Relaxed structures: AgNCO

In AgNCO, every Ag atom was replaced by Na, Cu or Au. Each began in the structure of AgNCO, and the atoms and the lattice relaxed within its symmetry.

AgNCO (Cmcm), relaxed in LDA (SIESTA):
{"group": "Cmcm", "cell": {"a": 3.364, "b": 10.996, "c": 5.773}, "sites": [["Ag", "4a", 0, 0, 0], ["C", "4c", 0, 0.1398, 0.75], ["N", "4c", 0, 0.2496, 0.75], ["O", "4c", 0, 0.3631, 0.75]]}

NaNCO (Cmcm), relaxed in r2SCAN+rVV10 (our DFT code):
{"group": "Cmcm", "cell": {"a": 3.385, "b": 10.66, "c": 6.108}, "sites": [["C", "4c", 0, 0.1889, 0.75], ["N", "4c", 0, 0.2986, 0.75], ["Na", "4a", 0, 0, 0], ["O", "4c", 0, 0.418, 0.75]]}

NaNCO (Cmcm), relaxed in rVV10 (our DFT code):
{"group": "Cmcm", "cell": {"a": 3.419, "b": 10.739, "c": 6.158}, "sites": [["C", "4c", 0, 0.1878, 0.75], ["N", "4c", 0, 0.2974, 0.75], ["Na", "4a", 0, 0, 0], ["O", "4c", 0, 0.4178, 0.75]]}

CuNCO (Cmcm), unstable to distortion according to a learned potential, relaxed in r2SCAN+rVV10 (our DFT code):
{"group": "Cmcm", "cell": {"a": 4.003, "b": 9.965, "c": 4.98}, "sites": [["C", "4c", 0, 0.148, 0.25], ["Cu", "4a", 0, 0, 0], ["N", "4c", 0, 0.2664, 0.25], ["O", "4c", 0, 0.3902, 0.25]]}

CuNCO (Cmcm), unstable to distortion according to a learned potential, relaxed in rVV10 (our DFT code):
{"group": "Cmcm", "cell": {"a": 4.275, "b": 10.063, "c": 5.042}, "sites": [["C", "4c", 0, 0.1465, 0.25], ["Cu", "4a", 0, 0, 0], ["N", "4c", 0, 0.2649, 0.25], ["O", "4c", 0, 0.3884, 0.25]]}

AuNCO (Cmcm), relaxed in r2SCAN+rVV10 (our DFT code):
{"group": "Cmcm", "cell": {"a": 3.203, "b": 13.493, "c": 5.572}, "sites": [["Au", "4a", 0, 0, 0], ["C", "4c", 0, 0.1117, 0.25], ["N", "4c", 0, 0.1996, 0.25], ["O", "4c", 0, 0.2882, 0.25]]}

AuNCO (Cmcm), relaxed in rVV10 (our DFT code):
{"group": "Cmcm", "cell": {"a": 3.276, "b": 13.563, "c": 5.717}, "sites": [["Au", "4a", 0, 0, 0], ["C", "4c", 0, 0.1113, 0.25], ["N", "4c", 0, 0.1995, 0.25], ["O", "4c", 0, 0.2889, 0.25]]}

AuNCO (Cmcm), relaxed in LDA (SIESTA):
{"group": "Cmcm", "cell": {"a": 3.066, "b": 12.745, "c": 5.654}, "sites": [["Au", "4a", 0, 0, 0], ["C", "4c", 0, 0.1148, 0.25], ["N", "4c", 0, 0.2102, 0.25], ["O", "4c", 0, 0.3057, 0.25]]}

NaNCO (Cmcm), held on the lattice of AgNCO, relaxed in r2SCAN+rVV10 (our DFT code):
{"group": "Cmcm", "cell": {"a": 3.564, "b": 10.986, "c": 5.843}, "sites": [["C", "4c", 0, 0.1915, 0.75], ["N", "4c", 0, 0.298, 0.75], ["Na", "4a", 0, 0, 0], ["O", "4c", 0, 0.414, 0.75]]}

NaNCO (Cmcm), held on the lattice of AgNCO, relaxed in rVV10 (our DFT code):
{"group": "Cmcm", "cell": {"a": 3.726, "b": 11.043, "c": 5.952}, "sites": [["C", "4c", 0, 0.1907, 0.75], ["N", "4c", 0, 0.2975, 0.75], ["Na", "4a", 0, 0, 0], ["O", "4c", 0, 0.4146, 0.75]]}
